Relaxed structures: LaNi2Ge2

Films of LaNi2Ge2 with (100) faces were cut to different thicknesses. Each has the bulk's composition, and bare surfaces. Indices refer to the conventional cell of the ordered crystal (I4/mmm). The in-plane lattice was held at the bulk's, and all atoms relaxed.

LaNi2Ge2 (I4/mmm), relaxed in AM05 (SIESTA):
{"group": "I4/mmm", "cell": {"a": 4.16, "c": 9.767}, "sites": [["Ge", "4e", 0, 0, 0.3664], ["La", "2a", 0, 0, 0], ["Ni", "4d", 0, 0.5, 0.25]]}

The (100) surface of LaNi2Ge2 (I4/mmm), 4.2 Å film, relaxed in PBEsol (Quantum ESPRESSO):
10
Lattice="9.7759 0 0 0 4.1552 0 0 0 15.079" pbc="T T F"
Ge 1.345 2.078 6.249
Ge 8.431 2.078 6.249
Ni 2.255 0 6.842
Ni 7.521 0 6.842
La 4.888 2.078 6.832
La 0 0 8.247
Ni 2.633 2.078 8.237
Ni 7.143 2.078 8.237
Ge 3.543 0 8.83
Ge 6.233 0 8.83

The (100) surface of LaNi2Ge2 (I4/mmm), 4.2 Å film, relaxed in AM05 (SIESTA):
10
Lattice="9.7712 0 0 0 4.1595 0 0 0 15.079" pbc="T T F"
Ge 1.336 2.08 6.211
Ge 8.435 2.08 6.211
Ni 2.238 0 6.86
Ni 7.533 0 6.86
La 4.886 2.08 6.857
La 0 0 8.222
Ni 2.647 2.08 8.219
Ni 7.124 2.08 8.219
Ge 3.549 0 8.868
Ge 6.222 0 8.868

The (100) surface of LaNi2Ge2 (I4/mmm), 6.2 Å film, relaxed in PBEsol (Quantum ESPRESSO):
15
Lattice="9.7759 0 0 0 4.1552 0 0 0 17.1581" pbc="T T F"
Ge 1.4 2.078 6.435
Ge 8.376 2.078 6.435
La 4.888 2.078 6.493
Ni 2.341 0 6.754
Ni 7.434 0 6.754
La 0 0 8.579
Ge 3.666 0 8.579
Ge 6.11 0 8.579
Ni 2.495 2.078 8.579
Ni 7.281 2.078 8.579
Ni 2.341 0 10.404
Ni 7.434 0 10.404
Ge 1.4 2.078 10.723
La 4.888 2.078 10.665
Ge 8.376 2.078 10.723

The (100) surface of LaNi2Ge2 (I4/mmm), 6.2 Å film, relaxed in AM05 (SIESTA):
15
Lattice="9.7712 0 0 0 4.1595 0 0 0 17.1581" pbc="T T F"
Ge 1.378 2.08 6.41
Ge 8.394 2.08 6.41
La 4.886 2.08 6.508
Ni 2.326 0 6.76
Ni 7.445 0 6.76
La 0 0 8.579
Ge 3.662 0 8.579
Ge 6.109 0 8.579
Ni 2.473 2.08 8.579
Ni 7.298 2.08 8.579
Ni 2.326 0 10.398
Ni 7.445 0 10.398
Ge 1.378 2.08 10.748
La 4.886 2.08 10.65
Ge 8.394 2.08 10.748

The (100) surface of LaNi2Ge2 (I4/mmm), 8.3 Å film, relaxed in PBEsol (Quantum ESPRESSO):
20
Lattice="9.7759 0 0 0 4.1552 0 0 0 19.2371" pbc="T T F"
Ge 1.503 2.078 6.323
Ge 8.273 2.078 6.323
La 4.888 2.078 6.621
Ni 2.449 0 6.779
Ni 7.327 0 6.779
La 0 0 8.334
Ni 2.519 2.078 8.441
Ni 7.257 2.078 8.441
Ge 3.608 0 8.782
Ge 6.168 0 8.782
Ge 1.28 2.078 10.456
Ge 8.496 2.078 10.456
Ni 2.369 0 10.796
Ni 7.407 0 10.796
La 4.888 2.078 10.903
Ni 2.439 2.078 12.458
Ni 7.337 2.078 12.458
La 0 0 12.617
Ge 3.385 0 12.914
Ge 6.391 0 12.914

The (100) surface of LaNi2Ge2 (I4/mmm), 8.3 Å film, relaxed in AM05 (SIESTA):
20
Lattice="9.7712 0 0 0 4.1595 0 0 0 19.2371" pbc="T T F"
Ge 1.466 2.08 6.3
Ge 8.306 2.08 6.3
La 4.886 2.08 6.629
Ni 2.433 0 6.78
Ni 7.338 0 6.78
La 0 0 8.359
Ni 2.504 2.08 8.433
Ni 7.267 2.08 8.433
Ge 3.606 0 8.778
Ge 6.165 0 8.778
Ge 1.28 2.08 10.459
Ge 8.491 2.08 10.459
Ni 2.382 0 10.804
Ni 7.39 0 10.804
La 4.886 2.08 10.878
Ni 2.453 2.08 12.457
Ni 7.318 2.08 12.457
La 0 0 12.608
Ge 3.42 0 12.937
Ge 6.351 0 12.937
